Relaxed structures: In2PSb

In In2PSb, every Sb atom was replaced by N or As. Each began in the structure of In2PSb, and the atoms and the lattice relaxed within its symmetry.

In2PSb (P-4m2), relaxed in revTPSS (VASP):
{"group": "P-4m2", "cell": {"a": 4.408, "c": 6.244}, "sites": [["In", "2g", 0, 0.5, 0.2256], ["P", "1b", 0.5, 0.5, 0], ["Sb", "1d", 0, 0, 0.5]]}

In2PSb (P-4m2), relaxed in PBE+D3 (CP2K):
{"group": "P-4m2", "cell": {"a": 4.435, "c": 6.269}, "sites": [["In", "2g", 0, 0.5, 0.2248], ["P", "1b", 0.5, 0.5, 0], ["Sb", "1d", 0, 0, 0.5]]}

In2PN (P-4m2), relaxed in PBEsol (Quantum ESPRESSO):
{"group": "P-4m2", "cell": {"a": 3.84, "c": 5.407}, "sites": [["In", "2g", 0, 0.5, 0.2919], ["N", "1d", 0, 0, 0.5], ["P", "1b", 0.5, 0.5, 0]]}

In2PN (P-4m2), relaxed in LDA (GPAW):
{"group": "P-4m2", "cell": {"a": 3.803, "c": 5.354}, "sites": [["In", "2g", 0, 0.5, 0.2921], ["N", "1d", 0, 0, 0.5], ["P", "1b", 0.5, 0.5, 0]]}

In2PN (P-4m2), relaxed in revTPSS (VASP):
{"group": "P-4m2", "cell": {"a": 3.882, "c": 5.431}, "sites": [["In", "2g", 0, 0.5, 0.2922], ["N", "1d", 0, 0, 0.5], ["P", "1b", 0.5, 0.5, 0]]}

In2PN (P-4m2), relaxed in PBE+D3 (CP2K):
{"group": "P-4m2", "cell": {"a": 3.889, "c": 5.47}, "sites": [["In", "2g", 0, 0.5, 0.2903], ["N", "1d", 0, 0, 0.5], ["P", "1b", 0.5, 0.5, 0]]}

In2PAs (P-4m2), relaxed in PBEsol (Quantum ESPRESSO):
{"group": "P-4m2", "cell": {"a": 4.229, "c": 5.977}, "sites": [["As", "1d", 0, 0, 0.5], ["In", "2g", 0, 0.5, 0.2415], ["P", "1b", 0.5, 0.5, 0]]}

In2PAs (P-4m2), relaxed in revTPSS (VASP):
{"group": "P-4m2", "cell": {"a": 4.258, "c": 6.018}, "sites": [["As", "1d", 0, 0, 0.5], ["In", "2g", 0, 0.5, 0.2423], ["P", "1b", 0.5, 0.5, 0]]}

In2PAs (P-4m2), held on the lattice of In2PSb, relaxed in PBEsol (Quantum ESPRESSO):
{"group": "P-4m2", "cell": {"a": 4.374, "c": 6.208}, "sites": [["As", "1d", 0, 0, 0.5], ["In", "2g", 0, 0.5, 0.2419], ["P", "1b", 0.5, 0.5, 0]]}

In2PAs (P-4m2), held on the lattice of In2PSb, relaxed in LDA (GPAW):
{"group": "P-4m2", "cell": {"a": 4.327, "c": 6.139}, "sites": [["As", "1d", 0, 0, 0.5], ["In", "2g", 0, 0.5, 0.2423], ["P", "1b", 0.5, 0.5, 0]]}

In2PAs (P-4m2), held on the lattice of In2PSb, relaxed in revTPSS (VASP):
{"group": "P-4m2", "cell": {"a": 4.408, "c": 6.244}, "sites": [["As", "1d", 0, 0, 0.5], ["In", "2g", 0, 0.5, 0.2427], ["P", "1b", 0.5, 0.5, 0]]}

In2PAs (P-4m2), held on the lattice of In2PSb, relaxed in PBE+D3 (CP2K):
{"group": "P-4m2", "cell": {"a": 4.435, "c": 6.27}, "sites": [["As", "1d", 0, 0, 0.5], ["In", "2g", 0, 0.5, 0.242], ["P", "1b", 0.5, 0.5, 0]]}
